Computed properties of InBiTaSbO8 (Cm)

InBiTaSbO8 was derived from Bi2TaSbO8 (Cm; itself made from LaTaO4 by substitution) by replacing 50% of the Bi by In in an ordered pattern.

Method
PBEsol: plane-wave DFT (VASP), gave the structure
HSE06@PBE: hybrid DFT (GPAW), at the PBEsol geometry
SevenNet-0+D3(BJ): machine-learned potential, relaxed for itself

Computing times, on virtual CPUs of a shared server
Method | k-points | One run
PBEsol (VASP) | 7×7×5 | not given
mBJ (VASP) | 7×7×5 | not given
HSE06@PBE (GPAW) | 4×4×3 | 11 min on 8 CPUs
SevenNet-0+D3(BJ) | n/a | under 1 s on 1 CPU
One run is the wall time to compute the 12-atom cell from scratch, at fixed geometry with those k-points, plus any analysis of its bands, orbitals and charges, which differs between methods.

A machine-learned potential finds that this structure, once disturbed, distorts and gains at least 41 meV per atom. Spin-orbit coupling is left out of the properties listed below, though the crystal holds Bi. In PBEsol, the valence edge lies off the points of symmetry and was only roughly located, which at times puts the hole mass 10% or more off.

Structure
data_InBiTaSbO8
_symmetry_space_group_name_H-M 'Cm'
_symmetry_Int_Tables_number 8
_cell_length_a 15.296
_cell_length_b 3.881
_cell_length_c 5.475
_cell_angle_alpha 90
_cell_angle_beta 92.19
_cell_angle_gamma 90
loop_
_atom_site_label
_atom_site_fract_x
_atom_site_fract_y
_atom_site_fract_z
O1 0.1039 0 0.7864
O2 0.8988 0 0.2575
O3 0.5178 0 0.0314
O4 0.4823 0 0.5265
O5 0.3017 0 0.4136
O6 0.6976 0 0.9729
O7 0.3276 0 0.9297
O8 0.6704 0 0.47
Sb1 0.4128 0 0.2121
Ta1 0.5825 0 0.7322
In1 0.2003 0 0.1399
Bi1 0.8044 0 0.6609

Properties
Band gap (eV): PBEsol gives 2.09, HSE06@PBE gives 3.46
Formation energy (eV/atom): PBEsol gives −1.856, SevenNet-0+D3(BJ) gives −1.876
Volume per atom (Å³): PBEsol gives 13.53, SevenNet-0+D3(BJ) gives 13.53
Harmonic-mean hole mass (m_e): PBEsol gives 2.30

In PBEsol the gap is indirect; the valence edge is mainly O p.

Stability
At 0 K, SevenNet-0+D3(BJ) finds it unstable against strain.